Relaxed structures: Ti3Ag3S8

One point defect at a time was put into Ti3Ag3S8: S vacancy (next to 1 Ag and 3 Ti); Ti-on-Ag antisite (4-fold site); Ti interstitial. The perfect cell has 28 atoms. Its lattice was held, and the atoms relaxed.

Ti3Ag3S8 (R-3m), relaxed in r2SCAN:
{"group": "R-3m", "cell": {"a": 7.185, "c": 18.864}, "sites": [["Ag", "3a", 0, 0, 0], ["Ag", "6c", 0, 0, 0.3709], ["S", "6c", 0, 0, 0.2394], ["S", "18h", 0.0244, 0.5122, 0.7615], ["Ti", "9d", 0, 0.5, 0.5]]}

Ti3Ag3S8 (R-3m), relaxed in r2SCAN+D3(BJ)-ATM:
{"group": "R-3m", "cell": {"a": 7.153, "c": 18.783}, "sites": [["Ag", "3a", 0, 0, 0], ["Ag", "6c", 0, 0, 0.3705], ["S", "6c", 0, 0, 0.2395], ["S", "18h", 0.0237, 0.5119, 0.7612], ["Ti", "9d", 0, 0.5, 0.5]]}

A neutral S vacancy (next to 1 Ag and 3 Ti) in Ti3Ag3S8 (R-3m), 28-atom cell, relaxed in r2SCAN:
27
Lattice="-3.5927 6.2228 0 3.5927 6.2228 0 -3.5927 2.0743 -12.5757" pbc="T T T"
Ag 0 8.297 -12.49
Ag -3.593 6.223 -11.822
S -3.593 10.371 -11.043
S -3.593 3.986 -10.622
S -5.53 7.341 -10.622
S -1.656 7.341 -10.622
Ti -5.201 9.443 -9.591
Ti -1.985 9.443 -9.591
Ti -3.593 12.228 -9.591
S -1.68 5.119 -8.167
S -3.593 8.431 -8.167
S -1.913 11.341 -8.167
Ag -3.593 6.223 -6.992
Ag -3.593 10.371 -6.389
Ag 0 8.297 -4.924
S -1.59 3.231 -4.526
S 0 5.985 -4.526
S -3.593 6.223 -4.521
S -2.003 9.453 -4.526
Ti 0 2.071 -3.123
Ti -1.799 5.187 -3.123
Ti 1.799 5.187 -3.123
S -1.956 7.168 -1.785
S 1.956 7.168 -1.785
S 0 10.556 -1.785
S 0 4.149 -1.726
Ag 0 8.297 -0.949

A neutral S vacancy (next to 1 Ag and 3 Ti) in Ti3Ag3S8 (R-3m), 28-atom cell, relaxed in PBEsol:
27
Lattice="-3.5388 6.1294 0 3.5388 6.1294 0 -3.5388 2.0431 -12.4397" pbc="T T T"
Ag 0 8.173 -12.334
Ag -3.539 6.129 -11.702
S -3.539 10.216 -10.948
S -3.539 3.938 -10.539
S -5.437 7.225 -10.539
S -1.641 7.225 -10.539
Ti -5.116 9.305 -9.482
Ti -1.961 9.305 -9.482
Ti -3.539 12.037 -9.482
S -1.672 5.051 -8.06
S -3.539 8.286 -8.06
S -1.867 11.181 -8.06
Ag -3.539 6.129 -6.9
Ag -3.539 10.216 -6.357
Ag 0 8.172 -4.833
S -1.552 3.19 -4.516
S 0 5.878 -4.516
S -3.539 6.129 -4.485
S -1.987 9.32 -4.516
Ti 0 2.04 -3.085
Ti -1.772 5.11 -3.085
Ti 1.772 5.11 -3.085
S 0 4.086 -1.692
S -1.935 7.056 -1.731
S 1.935 7.056 -1.731
S 0 10.406 -1.731
Ag 0 8.173 -0.93

A neutral S vacancy (next to 1 Ag and 3 Ti) in Ti3Ag3S8 (R-3m), 28-atom cell, relaxed in r2SCAN+D3(BJ)-ATM:
27
Lattice="-3.5763 6.1943 0 3.5763 6.1943 0 -3.5763 2.0648 -12.5219" pbc="T T T"
Ag 0 8.259 -12.431
Ag -3.576 6.194 -11.78
S -3.576 10.324 -10.99
S -3.576 3.974 -10.58
S -5.499 7.305 -10.58
S -1.653 7.305 -10.58
Ti -5.18 9.398 -9.539
Ti -1.973 9.398 -9.539
Ti -3.576 12.175 -9.539
S -1.676 5.097 -8.115
S -3.576 8.388 -8.115
S -1.9 11.291 -8.115
Ag -3.576 6.194 -6.951
Ag -3.576 10.324 -6.351
Ag 0 8.259 -5.021
S -1.593 3.21 -4.512
S 0 5.969 -4.512
S -3.576 6.194 -4.503
S -1.983 9.404 -4.512
Ti 0 2.061 -3.111
Ti -1.792 5.164 -3.111
Ti 1.792 5.164 -3.111
S -1.946 7.135 -1.77
S 1.946 7.135 -1.77
S 0 10.506 -1.77
S 0 4.13 -1.719
Ag 0 8.259 -0.931

A neutral Ti-on-Ag antisite (4-fold site) in Ti3Ag3S8 (R-3m), 28-atom cell, relaxed in r2SCAN:
28
Lattice="-3.5927 6.2228 0 3.5927 6.2228 0 -3.5927 2.0743 -12.5757" pbc="T T T"
Ag 0 8.297 -12.481
Ag -3.593 6.223 -11.94
S -3.593 10.371 -10.797
S -3.593 4.03 -10.714
S -5.492 7.319 -10.714
S -1.694 7.319 -10.714
Ti -5.363 9.349 -9.434
Ti -1.822 9.349 -9.434
Ti -3.593 12.416 -9.434
S -1.659 5.106 -8.083
S -3.593 8.456 -8.083
S -1.934 11.329 -8.083
S 0 8.297 -7.897
Ag -3.593 6.223 -7.061
Ag 0 4.149 -6.269
Ti 0 8.297 -5.501
S -1.777 3.122 -4.615
S -3.593 6.223 -4.562
S 0 6.201 -4.615
S -1.815 9.345 -4.615
Ti -1.895 5.243 -3.109
Ti -3.593 8.183 -3.109
Ti -1.698 11.465 -3.109
S 0 4.149 -1.888
S -1.918 7.19 -1.805
S 1.918 7.19 -1.805
S 0 10.511 -1.805
Ag 0 8.297 -0.673

A neutral Ti-on-Ag antisite (4-fold site) in Ti3Ag3S8 (R-3m), 28-atom cell, relaxed in PBEsol:
28
Lattice="-3.5388 6.1294 0 3.5388 6.1294 0 -3.5388 2.0431 -12.4397" pbc="T T T"
Ag 0 8.173 -12.344
Ag -3.539 6.129 -11.828
S -3.539 10.216 -10.708
S -3.539 3.984 -10.632
S -5.396 7.202 -10.632
S -1.681 7.202 -10.632
Ti -5.287 9.206 -9.347
Ti -1.791 9.206 -9.347
Ti -3.539 12.234 -9.347
S -1.629 5.027 -7.97
S -3.539 8.335 -7.97
S -1.91 11.156 -7.97
S 0 8.172 -7.841
Ag -3.539 6.129 -6.978
Ag 0 4.086 -6.184
Ti 0 8.172 -5.468
S -1.743 3.08 -4.556
S 0 6.099 -4.556
S -1.795 9.209 -4.556
S -3.539 6.129 -4.531
Ti -1.862 5.162 -3.073
Ti -3.539 8.065 -3.073
Ti -1.676 11.291 -3.073
S 0 4.086 -1.837
S -1.89 7.081 -1.749
S 1.89 7.081 -1.749
S 0 10.355 -1.749
Ag 0 8.172 -0.677

A neutral Ti-on-Ag antisite (4-fold site) in Ti3Ag3S8 (R-3m), 28-atom cell, relaxed in r2SCAN+D3(BJ)-ATM:
28
Lattice="-3.5763 6.1943 0 3.5763 6.1943 0 -3.5763 2.0648 -12.5219" pbc="T T T"
Ag 0 8.259 -12.431
Ag -3.576 6.194 -11.9
S -3.576 10.324 -10.754
S -3.576 4.017 -10.676
S -5.461 7.283 -10.676
S -1.691 7.283 -10.676
Ti -5.341 9.305 -9.396
Ti -1.812 9.305 -9.396
Ti -3.576 12.361 -9.396
S -1.654 5.084 -8.042
S -3.576 8.414 -8.042
S -1.923 11.279 -8.042
S 0 8.259 -7.869
Ag -3.576 6.194 -7.022
Ag 0 4.13 -6.24
Ti 0 8.259 -5.484
S -1.768 3.109 -4.595
S 0 6.171 -4.595
S -1.808 9.303 -4.595
S -3.576 6.194 -4.545
Ti -1.884 5.217 -3.095
Ti -3.576 8.148 -3.095
Ti -1.692 11.412 -3.095
S 0 4.13 -1.874
S -1.905 7.159 -1.79
S 1.905 7.159 -1.79
S 0 10.459 -1.79
Ag 0 8.259 -0.665

A neutral Ti interstitial in Ti3Ag3S8 (R-3m), 28-atom cell, relaxed in r2SCAN:
29
Lattice="-3.5927 6.2228 0 3.5927 6.2228 0 -3.5927 2.0743 -12.5757" pbc="T T T"
Ag -2.996 6.788 -12.425
S -3.139 4.443 -10.812
S -4.973 7.593 -10.805
S -3.165 10.668 -10.8
S -1.301 7.608 -10.737
Ti -3.116 12.733 -9.451
Ti -3.233 6.473 -9.443
Ti -4.989 9.627 -9.399
Ti -1.329 9.704 -9.446
S -1.322 5.495 -8.097
S -3.132 8.644 -8.122
S -1.376 11.713 -8.062
S 0.405 8.585 -8.048
Ag -2.904 6.711 -6.437
Ag -0.394 3.894 -6.201
Ag -0.34 8.034 -5.675
S -2.059 2.872 -4.469
S -0.507 5.821 -4.52
S -4.069 5.863 -4.457
S -2.343 8.984 -4.513
Ti 1.202 4.768 -3.372
Ti -0.57 1.644 -3.01
Ti -2.391 4.765 -3.021
S 1.323 6.836 -1.872
S -2.228 6.927 -1.87
S -0.545 10.063 -1.875
S -0.494 3.787 -1.808
Ag -0.445 7.97 -0.456
Ag 3.281 5.936 -0.383

A neutral Ti interstitial in Ti3Ag3S8 (R-3m), 28-atom cell, relaxed in r2SCAN+D3(BJ)-ATM:
29
Lattice="-3.5763 6.1943 0 3.5763 6.1943 0 -3.5763 2.0648 -12.5219" pbc="T T T"
Ag -2.987 6.819 -12.398
S -3.109 4.453 -10.786
S -4.941 7.59 -10.773
S -3.125 10.656 -10.759
S -1.286 7.604 -10.693
Ti -3.201 6.471 -9.412
Ti -4.948 9.62 -9.365
Ti -1.301 9.694 -9.405
Ti -3.092 12.706 -9.408
S -1.307 5.503 -8.054
S -3.1 8.632 -8.091
S 0.421 8.58 -8.007
S -1.359 11.691 -8.018
Ag -2.927 6.7 -6.404
Ag -0.395 3.872 -6.182
Ag -0.348 7.97 -5.666
S -2.058 2.825 -4.461
S -0.518 5.768 -4.497
S -2.342 8.912 -4.492
S -4.07 5.793 -4.442
Ti 1.181 4.715 -3.334
Ti -0.576 1.603 -3.001
Ti -2.391 4.708 -3.009
S -2.211 6.87 -1.879
S -0.556 9.977 -1.854
S -0.517 3.727 -1.78
S 1.3 6.779 -1.848
Ag -0.469 7.898 -0.416
Ag -0.278 12.072 -0.382
